Cubic Ni4InSb from first principles

This crystal was derived from Cu4InSb (F-43m) by replacing Cu by Ni.

VASP relaxed the cell in r2SCAN, with PBE PAW potentials (Ni, In_d, Sb), a 500 eV cutoff, Gaussian smearing of 0.1 eV. That geometry also served for WC (GPAW). A copy was also relaxed with PBEsol (Quantum ESPRESSO) and the machine-learned potential MACE-MPA-0.

Computing times, on virtual CPUs of a shared Intel Xeon server
Method | k-points | One run
r2SCAN (VASP) | 10×10×10 | not given
r2SCAN (GPAW) | 10×10×10 | 1.9 min on 8 CPUs
PBEsol (Quantum ESPRESSO) | 10×10×10 | not given
WC (GPAW) | 10×10×10 | 2.5 min on 2 CPUs
LAK (VASP) | 10×10×10 | not given
TASK (VASP) | 10×10×10 | not given
HSE06 (VASP) | 6×6×6 | not given
M06-SX (VASP) | 6×6×6 | not given
MACE-MPA-0 | n/a | under 1 s on 1 CPU
PBEsol+DMFT (w2dynamics) | 8×8×8 | not given
One run is the wall time to compute the 6-atom cell from scratch, at fixed geometry with those k-points, plus any analysis of its bands, orbitals and charges, which differs between methods. DMFT's k-points and times are for primitive cells, which can have fewer atoms, and one run covers its bands and all the iterations of its loop.

A machine-learned potential finds that this structure, once disturbed, distorts and gains at least 111 meV per atom. The properties listed below are for a state with no moment on Ni. The density of states is a broadened average over interpolated bands, and can be 20% or more from the value at the Fermi level itself. A review of the runs doubts the density of states, as the average over energy may be far from the value at the Fermi level itself, and can even change the other way.

Property | Method and value
Formation energy (eV/atom) | r2SCAN gives 0.058, PBEsol gives 0.005, MACE-MPA-0 gives 0.017
Volume per atom (Å³) | r2SCAN gives 13.78, PBEsol gives 13.63, MACE-MPA-0 gives 14.46
Bulk modulus (GPa) | MACE-MPA-0 gives 127
Density of states within 0.4 eV of E_F (states/eV per atom) | r2SCAN gives 0.74, PBEsol gives 0.80, WC gives 0.82

It has no band gap in r2SCAN, and the states at the Fermi level are mainly Ni d. Dynamical mean-field theory (PBEsol+DMFT in w2dynamics; U = 8.5 eV and J = 0.93 eV on Ni d; a static U of 2 eV on Sb p) describes the paramagnet at 600 K. Such results depend on U and J, and some true Mott insulators stay metals. The paramagnet is a Fermi liquid. It has a mass enhancement of 1.7 and no large unscreened d moment.

At 0 K, MACE-MPA-0 finds it unstable, with imaginary vibration at the zone centre (down to 54i cm⁻¹). In r2SCAN it is unstable against its elements.

The crystal is cubic (F-43m). Its primitive cell in POSCAR format:
Ni4InSb
1.0
0 3.4577 3.4577
3.4577 0 3.4577
3.4577 3.4577 0
Ni In Sb
4 1 1
Direct
0.3749 0.8753 0.3749
0.3749 0.3749 0.8753
0.3749 0.3749 0.3749
0.8753 0.3749 0.3749
0 0 0
0.75 0.75 0.75